Relaxed structures: Ti4AlN3

The amount of P in Ti4AlN3 was varied, by putting it in place of one N atom (site 2 of 2) in cells of 64 and 16 atoms. In each cell the atoms and the lattice relaxed.

Ti4AlN3 (P63/mmc), relaxed in BEEF-vdW (VASP):
{"group": "P6_3/mmc", "cell": {"a": 2.997, "c": 23.484}, "sites": [["Al", "2c", "1/3", "2/3", 0.25], ["N", "2a", 0, 0, 0], ["N", "4f", "1/3", "2/3", 0.6056], ["Ti", "4e", 0, 0, 0.1546], ["Ti", "4f", "1/3", "2/3", 0.0539]]}

P substituting for N (site 2 of 2) in Ti4AlN3 (P63/mmc), 4.17% P, relaxed in r2SCAN (our DFT code):
{"group": "P3m1", "cell": {"a": 6.001, "c": 23.48}, "sites": [["Al", "1a", 0, 0, 0.2491], ["Al", "1c", "2/3", "1/3", 0.755], ["Al", "3d", 0.0003, 0.5001, 0.2491], ["Al", "3d", 0.1698, 0.3396, 0.7519], ["N", "1a", 0, 0, 0.8964], ["N", "1b", "1/3", "2/3", 0.0009], ["N", "1b", "1/3", "2/3", 0.4966], ["N", "1c", "2/3", "1/3", 0.1055], ["N", "1c", "2/3", "1/3", 0.3923], ["N", "3d", 0.0006, 0.5003, 0.6044], ["N", "3d", 0.1665, 0.333, 0.3928], ["N", "3d", 0.1666, 0.3333, 0.1055], ["N", "3d", 0.3332, 0.1666, 0.0009], ["N", "3d", 0.3359, 0.1679, 0.4974], ["N", "3d", 0.5002, 0.0004, 0.8964], ["P", "1a", 0, 0, 0.6105], ["Ti", "1a", 0, 0, 0.0545], ["Ti", "1a", 0, 0, 0.4441], ["Ti", "1b", "1/3", "2/3", 0.1543], ["Ti", "1b", "1/3", "2/3", 0.3442], ["Ti", "1b", "1/3", "2/3", 0.6534], ["Ti", "1b", "1/3", "2/3", 0.848], ["Ti", "1c", "2/3", "1/3", 0.553], ["Ti", "1c", "2/3", "1/3", 0.9473], ["Ti", "3d", 0.1666, 0.3332, 0.9474], ["Ti", "3d", 0.172, 0.3441, 0.55], ["Ti", "3d", 0.3328, 0.1664, 0.8475], ["Ti", "3d", 0.3328, 0.1664, 0.344], ["Ti", "3d", 0.3333, 0.1666, 0.1543], ["Ti", "3d", 0.3636, 0.1818, 0.6585], ["Ti", "3d", 0.5, 0, 0.0545], ["Ti", "3d", 0.5012, 0.0025, 0.4439]]}

P substituting for N (site 2 of 2) in Ti4AlN3 (P63/mmc), 4.17% P, relaxed in PBEsol (our DFT code):
{"group": "P3m1", "cell": {"a": 5.967, "c": 23.333}, "sites": [["Al", "1a", 0, 0, 0.2491], ["Al", "1c", "2/3", "1/3", 0.7551], ["Al", "3d", 0.0003, 0.5001, 0.2491], ["Al", "3d", 0.1693, 0.3386, 0.7518], ["N", "1a", 0, 0, 0.8962], ["N", "1b", "1/3", "2/3", 0.0009], ["N", "1b", "1/3", "2/3", 0.4964], ["N", "1c", "2/3", "1/3", 0.1057], ["N", "1c", "2/3", "1/3", 0.3921], ["N", "3d", 0.0007, 0.5004, 0.6046], ["N", "3d", 0.1665, 0.3329, 0.3926], ["N", "3d", 0.1666, 0.3333, 0.1057], ["N", "3d", 0.3332, 0.1666, 0.001], ["N", "3d", 0.3358, 0.1679, 0.4975], ["N", "3d", 0.5002, 0.0003, 0.8961], ["P", "1a", 0, 0, 0.6103], ["Ti", "1a", 0, 0, 0.0544], ["Ti", "1a", 0, 0, 0.4443], ["Ti", "1b", "1/3", "2/3", 0.1539], ["Ti", "1b", "1/3", "2/3", 0.3446], ["Ti", "1b", "1/3", "2/3", 0.6529], ["Ti", "1b", "1/3", "2/3", 0.8483], ["Ti", "1c", "2/3", "1/3", 0.5528], ["Ti", "1c", "2/3", "1/3", 0.9474], ["Ti", "3d", 0.1666, 0.3332, 0.9475], ["Ti", "3d", 0.1724, 0.3448, 0.5497], ["Ti", "3d", 0.3327, 0.1664, 0.8479], ["Ti", "3d", 0.3328, 0.1664, 0.3444], ["Ti", "3d", 0.3333, 0.1666, 0.1539], ["Ti", "3d", 0.3643, 0.1821, 0.6583], ["Ti", "3d", 0.5, 0, 0.0544], ["Ti", "3d", 0.5012, 0.0025, 0.444]]}

P substituting for N (site 2 of 2) in Ti4AlN3 (P63/mmc), 4.17% P, relaxed in BEEF-vdW (VASP):
{"group": "P3m1", "cell": {"a": 6.034, "c": 23.558}, "sites": [["Al", "1a", 0, 0, 0.2491], ["Al", "1c", "2/3", "1/3", 0.7551], ["Al", "3d", 0.0003, 0.5002, 0.2491], ["Al", "3d", 0.1696, 0.3392, 0.7518], ["N", "1a", 0, 0, 0.896], ["N", "1b", "1/3", "2/3", 0.0009], ["N", "1b", "1/3", "2/3", 0.4965], ["N", "1c", "2/3", "1/3", 0.1058], ["N", "1c", "2/3", "1/3", 0.392], ["N", "3d", 0.0006, 0.5003, 0.6048], ["N", "3d", 0.1665, 0.3329, 0.3925], ["N", "3d", 0.1666, 0.3333, 0.1058], ["N", "3d", 0.3332, 0.1666, 0.0009], ["N", "3d", 0.3359, 0.1679, 0.4975], ["N", "3d", 0.5002, 0.0004, 0.896], ["P", "1a", 0, 0, 0.6105], ["Ti", "1a", 0, 0, 0.0545], ["Ti", "1a", 0, 0, 0.4441], ["Ti", "1b", "1/3", "2/3", 0.1546], ["Ti", "1b", "1/3", "2/3", 0.3439], ["Ti", "1b", "1/3", "2/3", 0.6537], ["Ti", "1b", "1/3", "2/3", 0.8477], ["Ti", "1c", "2/3", "1/3", 0.5531], ["Ti", "1c", "2/3", "1/3", 0.9472], ["Ti", "3d", 0.1666, 0.3332, 0.9473], ["Ti", "3d", 0.1723, 0.3445, 0.55], ["Ti", "3d", 0.3327, 0.1663, 0.8472], ["Ti", "3d", 0.3328, 0.1664, 0.3437], ["Ti", "3d", 0.3333, 0.1667, 0.1545], ["Ti", "3d", 0.3634, 0.1817, 0.6589], ["Ti", "3d", 0.5, 0, 0.0545], ["Ti", "3d", 0.5013, 0.0026, 0.4438]]}

P substituting for N (site 2 of 2) in Ti4AlN3 (P63/mmc), 4.17% P, relaxed in r2SCAN+D3(BJ) (our DFT code):
{"group": "P3m1", "cell": {"a": 5.973, "c": 23.357}, "sites": [["Al", "1a", 0, 0, 0.2491], ["Al", "1c", "2/3", "1/3", 0.755], ["Al", "3d", 0.0003, 0.5002, 0.2491], ["Al", "3d", 0.1698, 0.3397, 0.7519], ["N", "1a", 0, 0, 0.8962], ["N", "1b", "1/3", "2/3", 0.0009], ["N", "1b", "1/3", "2/3", 0.4966], ["N", "1c", "2/3", "1/3", 0.1056], ["N", "1c", "2/3", "1/3", 0.3922], ["N", "3d", 0.0006, 0.5003, 0.6046], ["N", "3d", 0.1665, 0.333, 0.3927], ["N", "3d", 0.1667, 0.3333, 0.1056], ["N", "3d", 0.3333, 0.1666, 0.0009], ["N", "3d", 0.3359, 0.1679, 0.4974], ["N", "3d", 0.5002, 0.0004, 0.8962], ["P", "1a", 0, 0, 0.6107], ["Ti", "1a", 0, 0, 0.0545], ["Ti", "1a", 0, 0, 0.4441], ["Ti", "1b", "1/3", "2/3", 0.1546], ["Ti", "1b", "1/3", "2/3", 0.3439], ["Ti", "1b", "1/3", "2/3", 0.6538], ["Ti", "1b", "1/3", "2/3", 0.8477], ["Ti", "1c", "2/3", "1/3", 0.5531], ["Ti", "1c", "2/3", "1/3", 0.9472], ["Ti", "3d", 0.1666, 0.3332, 0.9473], ["Ti", "3d", 0.172, 0.344, 0.5501], ["Ti", "3d", 0.3327, 0.1663, 0.8471], ["Ti", "3d", 0.3328, 0.1664, 0.3437], ["Ti", "3d", 0.3333, 0.1666, 0.1546], ["Ti", "3d", 0.3633, 0.1817, 0.659], ["Ti", "3d", 0.5, 0, 0.0545], ["Ti", "3d", 0.5012, 0.0024, 0.4438]]}

P substituting for N (site 2 of 2) in Ti4AlN3 (P63/mmc), 4.17% P, relaxed in HISS (our DFT code):
{"group": "P3m1", "cell": {"a": 5.95, "c": 23.251}, "sites": [["Al", "1a", 0, 0, 0.249], ["Al", "1c", "2/3", "1/3", 0.7549], ["Al", "3d", 0.0004, 0.5002, 0.2491], ["Al", "3d", 0.17, 0.3399, 0.7519], ["N", "1a", 0, 0, 0.8967], ["N", "1b", "1/3", "2/3", 0.0009], ["N", "1b", "1/3", "2/3", 0.4967], ["N", "1c", "2/3", "1/3", 0.1051], ["N", "1c", "2/3", "1/3", 0.3926], ["N", "3d", 0.0002, 0.5001, 0.6042], ["N", "3d", 0.1665, 0.3331, 0.3931], ["N", "3d", 0.1666, 0.3333, 0.1051], ["N", "3d", 0.3333, 0.1667, 0.0009], ["N", "3d", 0.3359, 0.1679, 0.4972], ["N", "3d", 0.5002, 0.0005, 0.8967], ["P", "1a", 0, 0, 0.6108], ["Ti", "1a", 0, 0, 0.0547], ["Ti", "1a", 0, 0, 0.4438], ["Ti", "1b", "1/3", "2/3", 0.1544], ["Ti", "1b", "1/3", "2/3", 0.344], ["Ti", "1b", "1/3", "2/3", 0.6537], ["Ti", "1b", "1/3", "2/3", 0.8479], ["Ti", "1c", "2/3", "1/3", 0.5534], ["Ti", "1c", "2/3", "1/3", 0.947], ["Ti", "3d", 0.1666, 0.3332, 0.9471], ["Ti", "3d", 0.1716, 0.3432, 0.5504], ["Ti", "3d", 0.3326, 0.1663, 0.8474], ["Ti", "3d", 0.3327, 0.1664, 0.3438], ["Ti", "3d", 0.3333, 0.1667, 0.1543], ["Ti", "3d", 0.3626, 0.1813, 0.6586], ["Ti", "3d", 0.5, 0, 0.0547], ["Ti", "3d", 0.5013, 0.0026, 0.4436]]}

P substituting for N (site 2 of 2) in Ti4AlN3 (P63/mmc), 4.17% P, relaxed in HSE06 (VASP):
{"group": "P3m1", "cell": {"a": 5.972, "c": 23.329}, "sites": [["Al", "1a", 0, 0, 0.249], ["Al", "1c", "2/3", "1/3", 0.7549], ["Al", "3d", 0.0004, 0.5002, 0.2491], ["Al", "3d", 0.1698, 0.3396, 0.7519], ["N", "1a", 0, 0, 0.8964], ["N", "1b", "1/3", "2/3", 0.0009], ["N", "1b", "1/3", "2/3", 0.4967], ["N", "1c", "2/3", "1/3", 0.1054], ["N", "1c", "2/3", "1/3", 0.3923], ["N", "3d", 0.0003, 0.5001, 0.6045], ["N", "3d", 0.1665, 0.333, 0.3928], ["N", "3d", 0.1666, 0.3333, 0.1054], ["N", "3d", 0.3333, 0.1666, 0.0009], ["N", "3d", 0.3359, 0.1679, 0.4973], ["N", "3d", 0.5002, 0.0004, 0.8964], ["P", "1a", 0, 0, 0.6107], ["Ti", "1a", 0, 0, 0.0547], ["Ti", "1a", 0, 0, 0.4439], ["Ti", "1b", "1/3", "2/3", 0.1543], ["Ti", "1b", "1/3", "2/3", 0.3441], ["Ti", "1b", "1/3", "2/3", 0.6536], ["Ti", "1b", "1/3", "2/3", 0.8479], ["Ti", "1c", "2/3", "1/3", 0.5534], ["Ti", "1c", "2/3", "1/3", 0.947], ["Ti", "3d", 0.1666, 0.3332, 0.9471], ["Ti", "3d", 0.1719, 0.3438, 0.5503], ["Ti", "3d", 0.3327, 0.1663, 0.8474], ["Ti", "3d", 0.3328, 0.1664, 0.3438], ["Ti", "3d", 0.3333, 0.1667, 0.1543], ["Ti", "3d", 0.363, 0.1815, 0.6586], ["Ti", "3d", 0.5, 0.0001, 0.0547], ["Ti", "3d", 0.5013, 0.0026, 0.4436]]}

P substituting for N (site 2 of 2) in Ti4AlN3 (P63/mmc), 4.17% P, relaxed in LDA (CP2K):
{"group": "P3m1", "cell": {"a": 5.921, "c": 23.098}, "sites": [["Al", "1a", 0, 0, 0.249], ["Al", "1c", "2/3", "1/3", 0.7553], ["Al", "3d", 0.0003, 0.5001, 0.2491], ["Al", "3d", 0.1696, 0.3392, 0.7519], ["N", "1a", 0, 0, 0.8959], ["N", "1b", "1/3", "2/3", 0.0009], ["N", "1b", "1/3", "2/3", 0.4964], ["N", "1c", "2/3", "1/3", 0.106], ["N", "1c", "2/3", "1/3", 0.3919], ["N", "3d", 0.0007, 0.5003, 0.6049], ["N", "3d", 0.1664, 0.3329, 0.3923], ["N", "3d", 0.1666, 0.3333, 0.1059], ["N", "3d", 0.3332, 0.1666, 0.0009], ["N", "3d", 0.3357, 0.1678, 0.4975], ["N", "3d", 0.5002, 0.0004, 0.8959], ["P", "1a", 0, 0, 0.6106], ["Ti", "1a", 0, 0, 0.0544], ["Ti", "1a", 0, 0, 0.4442], ["Ti", "1b", "1/3", "2/3", 0.1542], ["Ti", "1b", "1/3", "2/3", 0.3442], ["Ti", "1b", "1/3", "2/3", 0.6533], ["Ti", "1b", "1/3", "2/3", 0.8481], ["Ti", "1c", "2/3", "1/3", 0.5528], ["Ti", "1c", "2/3", "1/3", 0.9474], ["Ti", "3d", 0.1666, 0.3332, 0.9475], ["Ti", "3d", 0.1722, 0.3444, 0.5498], ["Ti", "3d", 0.3327, 0.1664, 0.8476], ["Ti", "3d", 0.3329, 0.1664, 0.344], ["Ti", "3d", 0.3333, 0.1666, 0.1542], ["Ti", "3d", 0.3642, 0.1821, 0.6586], ["Ti", "3d", 0.5, 0, 0.0544], ["Ti", "3d", 0.5012, 0.0024, 0.4439]]}

P substituting for N (site 2 of 2) in Ti4AlN3 (P63/mmc), 16.7% P, relaxed in r2SCAN (our DFT code):
16
Lattice="3.0352 0 0 -1.5176 2.6285 0 0 0 24.0298" pbc="T T T"
N 0 0 0.114
Ti 0 1.752 1.351
N 1.518 0.876 2.546
Ti 0 0 3.676
Al 0 1.752 5.9
Ti 0 0 8.134
N 1.518 0.876 9.237
Ti 0 1.752 10.461
N 0 0 11.69
Ti 1.518 0.876 12.869
P 0 1.752 14.542
Ti 0 0 16.166
Al 1.518 0.876 18.35
Ti 0 0 20.585
N 0 1.752 21.705
Ti 1.518 0.876 22.898

P substituting for N (site 2 of 2) in Ti4AlN3 (P63/mmc), 16.7% P, relaxed in PBEsol (our DFT code):
16
Lattice="3.0129 0 0 -1.5064 2.6092 0 0 0 23.9296" pbc="T T T"
N 0 0 0.119
Ti 0 1.739 1.346
N 1.506 0.87 2.542
Ti 0 0 3.65
Al 0 1.739 5.871
Ti 0 0 8.106
N 1.506 0.87 9.187
Ti 0 1.739 10.412
N 0 0 11.629
Ti 1.506 0.87 12.79
P 0 1.739 14.474
Ti 0 0 16.109
Al 1.506 0.87 18.286
Ti 0 0 20.519
N 0 1.739 21.619
Ti 1.506 0.87 22.814

P substituting for N (site 2 of 2) in Ti4AlN3 (P63/mmc), 16.7% P, relaxed in BEEF-vdW (VASP):
16
Lattice="3.0478 0 0 -1.5239 2.6395 0 0 0 24.1354" pbc="T T T"
N 0 0 0.116
Ti 0 1.76 1.361
N 1.524 0.88 2.567
Ti 0 0 3.7
Al 0 1.76 5.925
Ti 0 0 8.162
N 1.524 0.88 9.269
Ti 0 1.76 10.505
N 0 0 11.739
Ti 1.524 0.88 12.924
P 0 1.76 14.607
Ti 0 0 16.245
Al 1.524 0.88 18.432
Ti 0 0 20.669
N 0 1.76 21.794
Ti 1.524 0.88 22.999

P substituting for N (site 2 of 2) in Ti4AlN3 (P63/mmc), 16.7% P, relaxed in LDA (GPAW):
16
Lattice="2.9913 0 0 -1.4956 2.5905 0 0 0 23.7698" pbc="T T T"
N 0 0 0.12
Ti 0 1.727 1.34
N 1.496 0.864 2.53
Ti 0 0 3.631
Al 0 1.727 5.83
Ti 0 0 8.038
N 1.496 0.864 9.117
Ti 0 1.727 10.336
N 0 0 11.547
Ti 1.496 0.864 12.696
P 0 1.727 14.383
Ti 0 0 16.021
Al 1.496 0.864 18.17
Ti 0 0 20.379
N 0 1.727 21.474
Ti 1.496 0.864 22.662

P substituting for N (site 2 of 2) in Ti4AlN3 (P63/mmc), 16.7% P, relaxed in r2SCAN+D3(BJ) (our DFT code):
16
Lattice="3.0169 0 0 -1.5084 2.6127 0 0 0 23.938" pbc="T T T"
N 0 0 0.114
Ti 0 1.742 1.348
N 1.508 0.871 2.539
Ti 0 0 3.669
Al 0 1.742 5.875
Ti 0 0 8.086
N 1.508 0.871 9.197
Ti 0 1.742 10.417
N 0 0 11.64
Ti 1.508 0.871 12.819
P 0 1.742 14.492
Ti 0 0 16.122
Al 1.508 0.871 18.285
Ti 0 0 20.498
N 0 1.742 21.621
Ti 1.508 0.871 22.811

P substituting for N (site 2 of 2) in Ti4AlN3 (P63/mmc), 16.7% P, relaxed in HSE06 (VASP):
16
Lattice="3.0237 0 0 -1.5119 2.6186 0 0 0 23.7877" pbc="T T T"
N 0 0 0.106
Ti 0 1.746 1.339
N 1.512 0.873 2.517
Ti 0 0 3.64
Al 0 1.746 5.838
Ti 0 0 8.048
N 1.512 0.873 9.158
Ti 0 1.746 10.355
N 0 0 11.587
Ti 1.512 0.873 12.787
P 0 1.746 14.414
Ti 0 0 15.988
Al 1.512 0.873 18.149
Ti 0 0 20.358
N 0 1.746 21.475
Ti 1.512 0.873 22.649
